Relaxed structures: TiPdAu2

Films of TiPdAu2 were cut with (001) or (100) faces. Each has the bulk's composition, and bare surfaces. Indices refer to the conventional cell of the ordered crystal (Pmmn). The in-plane lattice was held at the bulk's, and all atoms relaxed.

TiPdAu2 (Pmmn), relaxed in PBEsol (GPAW):
{"group": "Pmmn", "origin": 2, "cell": {"a": 4.699, "b": 5.471, "c": 4.945}, "sites": [["Au", "4e", 0.25, 0.5011, 0.6612], ["Pd", "2b", 0.25, 0.75, 0.1474], ["Ti", "2a", 0.25, 0.25, 0.1479]]}

The (001) surface of TiPdAu2 (Pmmn), 9.9 Å film, relaxed in r2SCAN (VASP):
16
Lattice="4.7342 0 0 0 5.4899 0 0 0 21.2762" pbc="T T F"
Au 2.367 1.379 6.519
Au 2.367 4.111 6.519
Pd 0 2.745 7.348
Ti 0 0 7.409
Ti 2.367 2.745 8.849
Pd 2.367 0 8.952
Au 0 1.378 9.808
Au 0 4.112 9.808
Au 2.367 1.367 11.468
Au 2.367 4.123 11.468
Pd 0 2.745 12.324
Ti 0 0 12.427
Pd 2.367 0 13.928
Ti 2.367 2.745 13.867
Au 0 1.366 14.757
Au 0 4.124 14.757

The (001) surface of TiPdAu2 (Pmmn), 9.9 Å film, relaxed in PBEsol (GPAW):
16
Lattice="4.6996 0 0 0 5.4711 0 0 0 21.2762" pbc="T T F"
Au 2.35 1.374 6.555
Au 2.35 4.097 6.555
Ti 0 0 7.415
Pd 0 2.736 7.363
Ti 2.35 2.736 8.874
Pd 2.35 0 8.97
Au 0 1.371 9.809
Au 0 4.1 9.809
Au 2.35 1.364 11.467
Au 2.35 4.107 11.467
Pd 0 2.736 12.306
Ti 0 0 12.402
Pd 2.35 0 13.913
Ti 2.35 2.736 13.861
Au 0 1.361 14.722
Au 0 4.11 14.722

The (100) surface of TiPdAu2 (Pmmn), 9.4 Å film, relaxed in PBEsol (GPAW):
16
Lattice="5.4711 0 0 0 4.9451 0 0 0 20.0324" pbc="T T F"
Au 1.368 3.22 6.436
Au 4.104 3.22 6.436
Pd 0 0.703 6.569
Ti 2.736 0.668 6.636
Ti 0 4.194 8.758
Pd 2.736 4.224 8.848
Au 1.372 1.673 8.869
Au 4.1 1.673 8.869
Pd 0 0.721 11.184
Au 1.364 3.272 11.164
Au 4.107 3.272 11.164
Ti 2.736 0.751 11.275
Ti 0 4.277 13.397
Pd 2.736 4.243 13.463
Au 1.368 1.725 13.596
Au 4.103 1.725 13.596
